Relaxed structures: PdAs2

In PdAs2, one As atom in 16 was replaced by P, Se or Sn. All runs used one cell of 24 atoms, in which the atoms and the lattice relaxed.

P substituting for As in PdAs2 (Pa-3), 1 in 16, relaxed in r2SCAN (VASP):
{"group": "R3", "cell": {"a": 8.482, "c": 20.905}, "sites": [["As", "3a", 0, 0, 0.1909], ["As", "3a", 0, 0, 0.3068], ["As", "3a", 0, 0, 0.6959], ["As", "9b", 0.0118, 0.7559, 0.5642], ["As", "9b", 0.0119, 0.7554, 0.0641], ["As", "9b", 0.0891, 0.4116, 0.1026], ["As", "9b", 0.0901, 0.4115, 0.6026], ["P", "3a", 0, 0, 0.8073], ["Pd", "3a", 0, 0, 0.0002], ["Pd", "3a", 0, 0, 0.5001], ["Pd", "9b", 0.0002, 0.4999, 0.0002], ["Pd", "9b", 0.007, 0.5037, 0.4993]]}

P substituting for As in PdAs2 (Pa-3), 1 in 16, relaxed in PBE (VASP):
{"group": "R3", "cell": {"a": 8.544, "c": 21.088}, "sites": [["As", "3a", 0, 0, 0.1903], ["As", "3a", 0, 0, 0.307], ["As", "3a", 0, 0, 0.6958], ["As", "9b", 0.0105, 0.7552, 0.5641], ["As", "9b", 0.0107, 0.7548, 0.064], ["As", "9b", 0.0885, 0.4123, 0.1027], ["As", "9b", 0.0895, 0.4122, 0.6027], ["P", "3a", 0, 0, 0.8077], ["Pd", "3a", 0, 0, 0.0002], ["Pd", "3a", 0, 0, 0.5002], ["Pd", "9b", 0.0002, 0.4998, 0.0001], ["Pd", "9b", 0.0078, 0.5041, 0.4993]]}

Se substituting for As in PdAs2 (Pa-3), 1 in 16, relaxed in r2SCAN (VASP):
{"group": "R3", "cell": {"a": 8.553, "c": 20.87}, "sites": [["As", "3a", 0, 0, 0.3091], ["As", "3a", 0, 0, 0.6908], ["As", "3a", 0, 0, 0.8078], ["As", "9b", 0.0121, 0.2573, 0.0639], ["As", "9b", 0.0134, 0.2558, 0.5639], ["As", "9b", 0.0901, 0.6783, 0.1025], ["As", "9b", 0.091, 0.6791, 0.6034], ["Pd", "3a", 0, 0, 0.0005], ["Pd", "3a", 0, 0, 0.5], ["Pd", "9b", 0.0005, 0.5004, 0.9995], ["Pd", "9b", 0.0049, 0.5027, 0.5001], ["Se", "3a", 0, 0, 0.1921]]}

Se substituting for As in PdAs2 (Pa-3), 1 in 16, relaxed in PBE (VASP):
{"group": "R3", "cell": {"a": 8.619, "c": 21.023}, "sites": [["As", "3a", 0, 0, 0.3096], ["As", "3a", 0, 0, 0.6903], ["As", "3a", 0, 0, 0.8081], ["As", "9b", 0.011, 0.2569, 0.0637], ["As", "9b", 0.0125, 0.2553, 0.5638], ["As", "9b", 0.0895, 0.6773, 0.1026], ["As", "9b", 0.0904, 0.6779, 0.6036], ["Pd", "3a", 0, 0, 0.0006], ["Pd", "3a", 0, 0, 0.4999], ["Pd", "9b", 0.0005, 0.5003, 0.9995], ["Pd", "9b", 0.0044, 0.5024, 0.5001], ["Se", "3a", 0, 0, 0.1917]]}

Sn substituting for As in PdAs2 (Pa-3), 1 in 16, relaxed in r2SCAN (VASP):
{"group": "R3", "cell": {"a": 8.612, "c": 20.83}, "sites": [["As", "3a", 0, 0, 0.3153], ["As", "3a", 0, 0, 0.69], ["As", "3a", 0, 0, 0.8057], ["As", "9b", 0.0124, 0.2559, 0.0641], ["As", "9b", 0.0132, 0.2574, 0.5638], ["As", "9b", 0.0894, 0.6797, 0.1034], ["As", "9b", 0.09, 0.6789, 0.6021], ["Pd", "3a", 0, 0, 0.5005], ["Pd", "3a", 0, 0, 0.9997], ["Pd", "9b", 0.0101, 0.504, 0.4986], ["Pd", "9b", 0.1668, 0.8326, 0.334], ["Sn", "3a", 0, 0, 0.1911]]}
